Relaxed structures: CaIn2Bi

In CaIn2Bi, a fraction x of the Bi atoms was replaced by Sb. Every composition used one cell of 12 atoms with 3 of these sites, and the atoms and the lattice relaxed.

CaIn2Bi (C2/m), relaxed in r2SCAN (our DFT code) (doubtful: the k-mesh, or the interpolation on it, may be too coarse):
{"group": "C2/m", "cell": {"a": 6.556, "b": 6.614, "c": 5.176, "beta": 90.46}, "sites": [["Bi", "2b", 0, 0.5, 0], ["Ca", "2a", 0, 0, 0], ["In", "4f", 0.25, 0.25, 0.5]]}

CaIn2Bi (C2/m), relaxed in PBEsol (our DFT code) (doubtful: the k-mesh, or the interpolation on it, may be too coarse):
{"group": "C2/m", "cell": {"a": 6.499, "b": 6.57, "c": 5.056, "beta": 90.44}, "sites": [["Bi", "2b", 0, 0.5, 0], ["Ca", "2a", 0, 0, 0], ["In", "4f", 0.25, 0.25, 0.5]]}

CaIn2Bi (C2/m), relaxed in SOGGA (VASP) (doubtful: the k-mesh, or the interpolation on it, may be too coarse):
{"group": "C2/m", "cell": {"a": 6.479, "b": 6.545, "c": 5.011, "beta": 90.54}, "sites": [["Bi", "2b", 0, 0.5, 0], ["Ca", "2a", 0, 0, 0], ["In", "4f", 0.25, 0.25, 0.5]]}

CaIn2Bi (C2/m), relaxed in r2SCAN+SOC (our DFT code) (doubtful: the k-mesh, or the interpolation on it, may be too coarse):
{"group": "C2/m", "cell": {"a": 6.562, "b": 6.513, "c": 5.274, "beta": 90.22}, "sites": [["Bi", "2b", 0, 0.5, 0], ["Ca", "2a", 0, 0, 0], ["In", "4f", 0.25, 0.25, 0.5]]}

CaIn2Bi (C2/m), relaxed in HSE06 (our DFT code) (doubtful: the k-mesh, or the interpolation on it, may be too coarse):
{"group": "C2/m", "cell": {"a": 6.574, "b": 6.635, "c": 5.206, "beta": 90.44}, "sites": [["Bi", "2b", 0, 0.5, 0], ["Ca", "2a", 0, 0, 0], ["In", "4f", 0.25, 0.25, 0.5]]}

CaIn2Bi (C2/m), relaxed in LDA (CP2K) (doubtful: the k-mesh, or the interpolation on it, may be too coarse):
{"group": "C2/m", "cell": {"a": 6.423, "b": 6.465, "c": 5.028, "beta": 90.4}, "sites": [["Bi", "2b", 0, 0.5, 0], ["Ca", "2a", 0, 0, 0], ["In", "4f", 0.25, 0.25, 0.5]]}

Ca3In6Bi2Sb (C2/m), relaxed in PBEsol (our DFT code) (doubtful: the k-mesh, or the interpolation on it, may be too coarse):
{"group": "C2/m", "cell": {"a": 11.944, "b": 6.534, "c": 8.226, "beta": 95.45}, "sites": [["Bi", "4i", 0.1669, 0, 0.8358], ["Ca", "2c", 0, 0, 0.5], ["Ca", "4i", 0.1644, 0.5, 0.8275], ["In", "4f", 0.25, 0.25, 0.5], ["In", "8j", 0.0837, 0.2515, 0.1681], ["Sb", "2d", 0, 0.5, 0.5]]}

Ca3In6Bi2Sb (C2/m), relaxed in SOGGA (VASP) (doubtful: the k-mesh, or the interpolation on it, may be too coarse):
{"group": "C2/m", "cell": {"a": 11.849, "b": 6.51, "c": 8.185, "beta": 95.15}, "sites": [["Bi", "4i", 0.1668, 0, 0.8355], ["Ca", "2c", 0, 0, 0.5], ["Ca", "4i", 0.1647, 0.5, 0.8279], ["In", "4f", 0.25, 0.25, 0.5], ["In", "8j", 0.0836, 0.2516, 0.1682], ["Sb", "2d", 0, 0.5, 0.5]]}

Ca3In6Bi2Sb (C2/m), relaxed in r2SCAN+SOC (our DFT code) (doubtful: the k-mesh, or the interpolation on it, may be too coarse):
{"group": "C2/m", "cell": {"a": 12.322, "b": 6.499, "c": 8.389, "beta": 96.88}, "sites": [["Bi", "4i", 0.1667, 0, 0.8365], ["Ca", "2c", 0, 0, 0.5], ["Ca", "4i", 0.1646, 0.5, 0.8271], ["In", "4f", 0.25, 0.25, 0.5], ["In", "8j", 0.0837, 0.2518, 0.1682], ["Sb", "2d", 0, 0.5, 0.5]]}

Ca3In6Bi2Sb (C2/m), relaxed in HSE06 (our DFT code) (doubtful: the k-mesh, or the interpolation on it, may be too coarse):
{"group": "C2/m", "cell": {"a": 12.234, "b": 6.606, "c": 8.375, "beta": 96.42}, "sites": [["Bi", "4i", 0.1667, 0, 0.8361], ["Ca", "2c", 0, 0, 0.5], ["Ca", "4i", 0.164, 0.5, 0.8272], ["In", "4f", 0.25, 0.25, 0.5], ["In", "8j", 0.0841, 0.2512, 0.1677], ["Sb", "2d", 0, 0.5, 0.5]]}

Ca3In6Bi2Sb (C2/m), relaxed in LDA (CP2K) (doubtful: the k-mesh, or the interpolation on it, may be too coarse):
{"group": "C2/m", "cell": {"a": 11.849, "b": 6.435, "c": 8.147, "beta": 95.7}, "sites": [["Bi", "4i", 0.1668, 0, 0.8357], ["Ca", "2c", 0, 0, 0.5], ["Ca", "4i", 0.1648, 0.5, 0.8278], ["In", "4f", 0.25, 0.25, 0.5], ["In", "8j", 0.0835, 0.2516, 0.1682], ["Sb", "2d", 0, 0.5, 0.5]]}

CaIn2Sb (C2/m), relaxed in r2SCAN (our DFT code) (doubtful: the k-mesh, or the interpolation on it, may be too coarse):
{"group": "C2/m", "cell": {"a": 6.458, "b": 6.518, "c": 5.132, "beta": 90.34}, "sites": [["Ca", "2a", 0, 0, 0], ["In", "4f", 0.25, 0.25, 0.5], ["Sb", "2b", 0, 0.5, 0]]}

CaIn2Sb (C2/m), relaxed in PBEsol (our DFT code) (doubtful: the k-mesh, or the interpolation on it, may be too coarse):
{"group": "C2/m", "cell": {"a": 6.397, "b": 6.454, "c": 5.017, "beta": 90.26}, "sites": [["Ca", "2a", 0, 0, 0], ["In", "4f", 0.25, 0.25, 0.5], ["Sb", "2b", 0, 0.5, 0]]}

CaIn2Sb (C2/m), relaxed in HSE06 (our DFT code) (doubtful: the k-mesh, or the interpolation on it, may be too coarse):
{"group": "C2/m", "cell": {"a": 6.472, "b": 6.536, "c": 5.163, "beta": 90.22}, "sites": [["Ca", "2a", 0, 0, 0], ["In", "4f", 0.25, 0.25, 0.5], ["Sb", "2b", 0, 0.5, 0]]}

CaIn2Sb (C2/m), relaxed in LDA (CP2K) (doubtful: the k-mesh, or the interpolation on it, may be too coarse):
{"group": "C2/m", "cell": {"a": 6.331, "b": 6.367, "c": 4.974, "beta": 90.28}, "sites": [["Ca", "2a", 0, 0, 0], ["In", "4f", 0.25, 0.25, 0.5], ["Sb", "2b", 0, 0.5, 0]]}
